TaPt2Te6 (C2/m)

This crystal was derived from TaPt2Se6 (C2/m; itself made from PtSe2 by substitution) by replacing Se by Te.

Method
VASP relaxed the cell in r2SCAN+D3(BJ), with PBE PAW potentials (Te, Ta_pv, Pt), a 450 eV cutoff, Gaussian smearing of 0.1 eV. A copy was also relaxed with rev-vdW-DF2 (VASP).

Computing times, on virtual CPUs of a shared Intel Xeon server
Method | k-points | One run
r2SCAN+D3(BJ) (VASP) | 8×5×8 | not given
r2SCAN+D3(BJ) (GPAW) | 8×5×8 | 9.4 min on 8 CPUs
rev-vdW-DF2 (VASP) | 8×5×8 | not given
r2SCAN+rVV10 (VASP) | 8×5×8 | not given
One run is the wall time to compute the 9-atom cell from scratch, at fixed geometry with those k-points, plus any analysis of its bands, orbitals and charges, which differs between methods.

A machine-learned potential finds that this structure, once disturbed, distorts and gains at least 45 meV per atom. The density of states is a broadened average over interpolated bands, and can be 20% or more from the value at the Fermi level itself.

Properties
Formation energy (eV/atom): r2SCAN+D3(BJ) gives −0.327, rev-vdW-DF2 gives −0.255
Volume per atom (Å³): r2SCAN+D3(BJ) gives 26.83, rev-vdW-DF2 gives 26.66
Density of states at E_F (states/eV per atom): r2SCAN+D3(BJ) gives 0.45, rev-vdW-DF2 gives 0.52

It has no band gap in r2SCAN+D3(BJ), and the states at the Fermi level are mainly Ta d, Te p and Pt d.

Structure
Monoclinic, C2/m (No. 12), with a = 20.487 Å, b = 3.946 Å, c = 5.973 Å, β = 90.2°
Te 4i (0.1148, 0, 0.246), 4i (0.4439, 0, 0.273), 4i (0.2243, 0, 0.760)
Ta 2a (0, 0, 0)
Pt 4i (0.3323, 0, 0.010)